Relaxed structures: CsKPdH4

Films of CsKPdH4 with (100) faces were cut to different thicknesses. Each has the bulk's composition, and bare surfaces. The in-plane lattice was held at the bulk's, and all atoms relaxed.

CsKPdH4 (I-4m2), relaxed in PBEsol:
{"group": "I-4m2", "cell": {"a": 6.061, "c": 8.148}, "sites": [["Cs", "2a", 0, 0, 0], ["H", "8h", 0.1921, 0.3079, 0.75], ["K", "2b", 0, 0, 0.5], ["Pd", "2d", 0, 0.5, 0.75]]}

The (100) surface of CsKPdH4 (I-4m2), 6.1 Å film, relaxed in HSE06:
14
Lattice="6.2044 0 0 0 8.2039 0 0 0 18.3592" pbc="T T F"
H 1.109 6.435 6.893
H 5.096 6.435 6.893
Cs 3.102 4.142 7.335
Pd 0 6.216 8.065
K 3.102 7.845 8.112
H 1.893 1.897 9.16
H 4.311 1.897 9.16
H 1.209 5.999 9.2
H 4.996 5.999 9.2
K 0 3.743 10.247
Pd 3.102 2.114 10.295
Cs 0 0.04 11.024
H 1.994 2.333 11.466
H 4.211 2.333 11.466

The (100) surface of CsKPdH4 (I-4m2), 6.1 Å film, relaxed in PBEsol:
14
Lattice="6.0606 0 0 0 8.1481 0 0 0 18.3592" pbc="T T F"
H 1.092 6.395 6.908
H 4.968 6.395 6.908
Cs 3.03 4.121 7.413
Pd 0 6.169 8.092
K 3.03 7.805 8.108
H 1.817 1.873 9.139
H 4.244 1.873 9.139
H 1.213 5.947 9.22
H 4.847 5.947 9.22
Pd 3.03 2.095 10.267
K 0 3.731 10.251
Cs 0 0.047 10.946
H 1.938 2.321 11.451
H 4.123 2.321 11.451

The (100) surface of CsKPdH4 (I-4m2), 6.1 Å film, relaxed in r2SCAN:
14
Lattice="6.1394 0 0 0 8.232 0 0 0 18.3592" pbc="T T F"
H 1.103 6.47 6.902
H 5.036 6.47 6.902
Cs 3.07 4.155 7.343
Pd 0 6.237 8.075
K 3.07 7.869 8.133
H 1.858 1.892 9.153
H 4.281 1.892 9.153
H 1.211 6.008 9.206
H 4.928 6.008 9.206
K 0 3.753 10.226
Pd 3.07 2.121 10.284
Cs 0 0.039 11.016
H 1.967 2.354 11.457
H 4.173 2.354 11.457

The (100) surface of CsKPdH4 (I-4m2), 9.1 Å film, relaxed in HSE06:
21
Lattice="6.2044 0 0 0 8.2039 0 0 0 21.3896" pbc="T T F"
H 1.124 6.615 6.74
H 5.08 6.615 6.74
Cs 3.102 4.131 7.35
Pd 0 6.224 7.854
K 3.102 7.875 8.123
H 1.209 5.85 8.943
H 4.995 5.85 8.943
H 1.95 2.042 9.514
H 4.254 2.042 9.514
Pd 3.102 2.044 10.695
K 0 4.026 10.695
Cs 0 8.146 10.695
H 1.95 2.042 11.876
H 4.254 2.042 11.876
H 1.209 5.85 12.447
H 4.995 5.85 12.447
K 3.102 7.875 13.267
Pd 0 6.224 13.535
Cs 3.102 4.131 14.039
H 1.124 6.615 14.649
H 5.08 6.615 14.649

The (100) surface of CsKPdH4 (I-4m2), 9.1 Å film, relaxed in PBEsol:
21
Lattice="6.0606 0 0 0 8.1481 0 0 0 21.3896" pbc="T T F"
H 1.112 6.563 6.808
H 4.948 6.563 6.808
Cs 3.03 4.111 7.427
Pd 0 6.176 7.936
K 3.03 7.832 8.198
H 1.21 5.805 9.02
H 4.85 5.805 9.02
H 1.88 2.038 9.514
H 4.181 2.038 9.514
Pd 3.03 2.039 10.695
K 0 3.978 10.695
Cs 0 8.084 10.695
H 1.88 2.038 11.876
H 4.181 2.038 11.876
H 1.21 5.805 12.369
H 4.85 5.805 12.369
K 3.03 7.832 13.191
Pd 0 6.176 13.454
Cs 3.03 4.111 13.963
H 1.112 6.563 14.582
H 4.948 6.563 14.582

The (100) surface of CsKPdH4 (I-4m2), 9.1 Å film, relaxed in r2SCAN:
21
Lattice="6.1394 0 0 0 8.232 0 0 0 21.3896" pbc="T T F"
H 1.122 6.637 6.777
H 5.017 6.637 6.777
Cs 3.07 4.14 7.347
Pd 0 6.242 7.892
K 3.07 7.896 8.191
H 1.209 5.862 8.978
H 4.93 5.862 8.978
H 1.918 2.064 9.514
H 4.221 2.064 9.514
Pd 3.07 2.066 10.695
K 0 4.025 10.695
Cs 0 8.176 10.695
H 1.918 2.064 11.876
H 4.221 2.064 11.876
H 1.209 5.862 12.412
H 4.93 5.862 12.412
K 3.07 7.896 13.199
Pd 0 6.242 13.497
Cs 3.07 4.14 14.043
H 1.122 6.637 14.613
H 5.017 6.637 14.613

The (100) surface of CsKPdH4 (I-4m2), 12.1 Å film, relaxed in HSE06:
28
Lattice="6.2044 0 0 0 8.2039 0 0 0 24.4199" pbc="T T F"
H 1.116 6.568 6.772
H 5.088 6.568 6.772
Cs 3.102 4.144 7.273
Pd 0 6.205 7.9
K 3.102 7.868 8.101
H 1.216 5.863 8.995
H 4.989 5.863 8.995
H 1.935 2.037 9.299
H 4.269 2.037 9.299
Pd 3.102 2.079 10.464
K 0 4.002 10.604
Cs 0 8.176 10.744
H 1.949 2.111 11.636
H 4.255 2.111 11.636
H 1.153 6.213 12.784
H 5.051 6.213 12.784
Cs 3.102 4.074 13.675
K 3.102 8.104 13.816
Pd 0 6.181 13.955
H 1.167 6.139 15.121
H 5.037 6.139 15.121
H 1.887 1.761 15.425
H 4.318 1.761 15.425
K 0 3.766 16.319
Pd 3.102 2.103 16.52
Cs 0 0.043 17.147
H 1.986 2.466 17.648
H 4.218 2.466 17.648

The (100) surface of CsKPdH4 (I-4m2), 12.1 Å film, relaxed in PBEsol:
28
Lattice="6.0606 0 0 0 8.1481 0 0 0 24.4199" pbc="T T F"
H 1.103 6.529 6.884
H 4.957 6.529 6.884
Cs 3.03 4.13 7.392
Pd 0 6.16 8.023
K 3.03 7.827 8.214
H 1.219 5.81 9.11
H 4.842 5.81 9.11
H 1.861 2.041 9.335
H 4.2 2.041 9.335
Pd 3.03 2.066 10.501
K 0 3.969 10.676
Cs 0 8.117 10.764
H 1.882 2.079 11.676
H 4.178 2.079 11.676
H 1.148 6.153 12.743
H 4.913 6.153 12.743
Cs 3.03 4.043 13.655
K 3.03 8.043 13.744
Pd 0 6.14 13.919
H 1.17 6.115 15.085
H 4.891 6.115 15.085
H 1.811 1.736 15.31
H 4.249 1.736 15.31
K 0 3.753 16.206
Pd 3.03 2.086 16.397
Cs 0 0.056 17.028
H 1.927 2.455 17.536
H 4.133 2.455 17.536

The (100) surface of CsKPdH4 (I-4m2), 12.1 Å film, relaxed in r2SCAN:
28
Lattice="6.1394 0 0 0 8.232 0 0 0 24.4199" pbc="T T F"
H 1.114 6.602 6.826
H 5.025 6.602 6.826
Cs 3.07 4.154 7.289
Pd 0 6.224 7.952
K 3.07 7.888 8.194
H 1.217 5.863 9.04
H 4.922 5.863 9.04
H 1.901 2.07 9.332
H 4.238 2.07 9.332
Pd 3.07 2.089 10.499
K 0 4.025 10.663
Cs 0 8.207 10.745
H 1.918 2.1 11.673
H 4.221 2.1 11.673
H 1.152 6.216 12.747
H 4.988 6.216 12.747
Cs 3.07 4.091 13.675
K 3.07 8.141 13.757
Pd 0 6.205 13.921
H 1.169 6.186 15.088
H 4.971 6.186 15.088
H 1.852 1.747 15.38
H 4.287 1.747 15.38
K 0 3.772 16.226
Pd 3.07 2.108 16.468
Cs 0 0.038 17.131
H 1.956 2.486 17.594
H 4.184 2.486 17.594

The (100) surface of CsKPdH4 (I-4m2), 15.2 Å film, relaxed in HSE06:
35
Lattice="6.2044 0 0 0 8.2039 0 0 0 27.4502" pbc="T T F"
H 1.12 6.605 6.755
H 5.084 6.605 6.755
Cs 3.102 4.135 7.282
Pd 0 6.208 7.868
K 3.102 7.86 8.129
H 1.213 5.831 8.952
H 4.991 5.831 8.952
H 1.945 2.075 9.386
H 4.259 2.075 9.386
Pd 3.102 2.06 10.559
Cs 0 8.193 10.644
K 0 4.057 10.672
H 1.947 2.038 11.733
H 4.258 2.038 11.733
H 1.17 6.168 12.567
H 5.035 6.168 12.567
Cs 3.102 4.092 13.725
Pd 0 6.17 13.725
K 3.102 8.174 13.725
H 1.17 6.168 14.883
H 5.035 6.168 14.883
H 1.947 2.038 15.717
H 4.258 2.038 15.717
K 0 4.057 16.779
Cs 0 8.193 16.806
Pd 3.102 2.06 16.891
H 1.945 2.075 18.065
H 4.259 2.075 18.065
H 1.213 5.831 18.498
H 4.991 5.831 18.498
K 3.102 7.86 19.322
Pd 0 6.208 19.582
Cs 3.102 4.135 20.168
H 1.12 6.605 20.695
H 5.084 6.605 20.695

The (100) surface of CsKPdH4 (I-4m2), 15.2 Å film, relaxed in PBEsol:
35
Lattice="6.0606 0 0 0 8.1481 0 0 0 27.4502" pbc="T T F"
H 1.108 6.573 6.868
H 4.952 6.573 6.868
Cs 3.03 4.124 7.402
Pd 0 6.169 7.992
K 3.03 7.832 8.25
H 1.215 5.784 9.068
H 4.845 5.784 9.068
H 1.871 2.092 9.448
H 4.189 2.092 9.448
Pd 3.03 2.049 10.62
K 0 4.015 10.742
Cs 0 8.124 10.692
H 1.878 2.002 11.795
H 4.183 2.002 11.795
H 1.168 6.113 12.565
H 4.892 6.113 12.565
Cs 3.03 4.046 13.725
Pd 0 6.116 13.725
K 3.03 8.103 13.725
H 1.168 6.113 14.885
H 4.892 6.113 14.885
H 1.878 2.002 15.655
H 4.183 2.002 15.655
K 0 4.015 16.708
Pd 3.03 2.049 16.83
Cs 0 8.124 16.758
H 1.871 2.092 18.003
H 4.189 2.092 18.003
H 1.215 5.784 18.382
H 4.845 5.784 18.382
K 3.03 7.832 19.2
Pd 0 6.169 19.458
Cs 3.03 4.124 20.048
H 1.108 6.573 20.582
H 4.952 6.573 20.582

The (100) surface of CsKPdH4 (I-4m2), 15.2 Å film, relaxed in r2SCAN:
35
Lattice="6.1394 0 0 0 8.232 0 0 0 27.4502" pbc="T T F"
H 1.118 6.638 6.81
H 5.021 6.638 6.81
Cs 3.07 4.145 7.289
Pd 0 6.225 7.92
K 3.07 7.881 8.225
H 1.214 5.831 8.998
H 4.925 5.831 8.998
H 1.911 2.113 9.415
H 4.228 2.113 9.415
Pd 3.07 2.075 10.588
K 0 4.06 10.711
Cs 0 8.217 10.653
H 1.915 2.032 11.763
H 4.224 2.032 11.763
H 1.17 6.192 12.566
H 4.97 6.192 12.566
Cs 3.07 4.103 13.725
Pd 0 6.195 13.725
K 3.07 8.206 13.725
H 1.17 6.192 14.885
H 4.97 6.192 14.885
H 1.915 2.032 15.687
H 4.224 2.032 15.687
K 0 4.06 16.74
Cs 0 8.217 16.797
Pd 3.07 2.075 16.862
H 1.911 2.113 18.035
H 4.228 2.113 18.035
H 1.214 5.831 18.452
H 4.925 5.831 18.452
K 3.07 7.881 19.225
Pd 0 6.225 19.53
Cs 3.07 4.145 20.161
H 1.118 6.638 20.64
H 5.021 6.638 20.64
